Computed properties of MgScCu2 (P4/mmm)

The starting structure is a calculated one from the Open Quantum Materials Database.

Our DFT code relaxed the cell in r2SCAN, with our DFT code's soft PAW datasets, plane waves to 500 eV, Gaussian smearing of 0.1 eV. A copy was also relaxed with PBEsol (our DFT code).

Computing times, on virtual CPUs of a shared AMD EPYC server
Method | k-points | One run
r2SCAN (our DFT code) | 12×12×6 | 42 s on 1 CPU
PBEsol (our DFT code) | 12×12×6 | 26 s on 1 CPU
SCAN (GPAW) | 12×12×6 | not given
HSE06 (our DFT code) | 10×10×5 | 28 s on 4 CPUs
HSE03 (our DFT code) | 10×10×5 | 33 s on 4 CPUs
One run is the wall time to compute the 4-atom cell from scratch, at fixed geometry with those k-points, plus any analysis of its bands, orbitals and charges, which differs between methods.

The plasma energy is the unscreened one, from the bands' slopes on the Fermi surface, which was sampled on a fine grid of its own, and not on the k-mesh. It is not the plasmon's energy, which is shifted by transitions between bands. Among metals that have been measured, Drude fits to optical data mostly come within 10% of such values for simple and noble metals. They are up to about 40% lower for transition metals and their compounds, and lower still for strongly correlated ones. The mean over directions is a root mean square. The resistivity is only the part that phonons cause in a perfect, ordered crystal, by the Boltzmann equation with harmonic phonons and no thermal expansion. In tests, half of 74 compounds measured 1.1 to 2 times r2SCAN's value, or 1.2 to 2.1 times PBEsol's, in part from their defects. A quarter measured more, carbides often several times as much, and a few about a third less than was computed. The mean over directions is the inverse of the mean conductivity, and is near a polycrystal's value.

data_MgScCu2
_symmetry_space_group_name_H-M 'P4/mmm'
_symmetry_Int_Tables_number 123
_cell_length_a 3.185
_cell_length_b 3.185
_cell_length_c 6.403
_cell_angle_alpha 90
_cell_angle_beta 90
_cell_angle_gamma 90
loop_
_atom_site_label
_atom_site_fract_x
_atom_site_fract_y
_atom_site_fract_z
Mg1 0 0 0.5
Sc1 0 0 0
Cu1 0.5 0.5 0.2489

At 0 K, r2SCAN finds no imaginary vibration in a supercell of 128 atoms.

Method | Formation energy (eV/atom) | Volume per atom (Å³) | Resistivity from phonons at 300 K (mean over directions), in μΩ cm | Drude plasma energy (mean over directions), in eV
r2SCAN | −0.174 | 16.24 | 12.4 | 6.09
PBEsol | −0.168 | 15.97 | 12.2 | 5.86

It has no band gap in r2SCAN. It has none in HSE06 or HSE03 either.